Relaxed structures: Ba7Bi3O2

In Ba7Bi3O2, every O atom was replaced by N or S. Each began in the structure of Ba7Bi3O2, and the atoms and the lattice relaxed within its symmetry.

Ba7Bi3O2 (I4/mmm), relaxed in PBEsol (VASP):
{"group": "I4/mmm", "cell": {"a": 5.307, "c": 28.951}, "sites": [["Ba", "2a", 0, 0, 0], ["Ba", "4e", 0, 0, 0.1999], ["Ba", "8g", 0, 0.5, 0.0953], ["Bi", "2b", 0, 0, 0.5], ["Bi", "4e", 0, 0, 0.3209], ["O", "4e", 0, 0, 0.0932]]}

Ba7Bi3N2 (I4/mmm), relaxed in PBEsol (VASP):
{"group": "I4/mmm", "cell": {"a": 5.348, "c": 29.17}, "sites": [["Ba", "2a", 0, 0, 0], ["Ba", "4e", 0, 0, 0.198], ["Ba", "8g", 0, 0.5, 0.0967], ["Bi", "2b", 0, 0, 0.5], ["Bi", "4e", 0, 0, 0.3201], ["N", "4e", 0, 0, 0.096]]}

Ba7Bi3S2 (I4/mmm), unstable to distortion according to a learned potential, relaxed in PBEsol (VASP):
{"group": "I4/mmm", "cell": {"a": 5.836, "c": 29.426}, "sites": [["Ba", "2a", 0, 0, 0], ["Ba", "4e", 0, 0, 0.2076], ["Ba", "8g", 0, 0.5, 0.0984], ["Bi", "2b", 0, 0, 0.5], ["Bi", "4e", 0, 0, 0.3253], ["S", "4e", 0, 0, 0.1032]]}
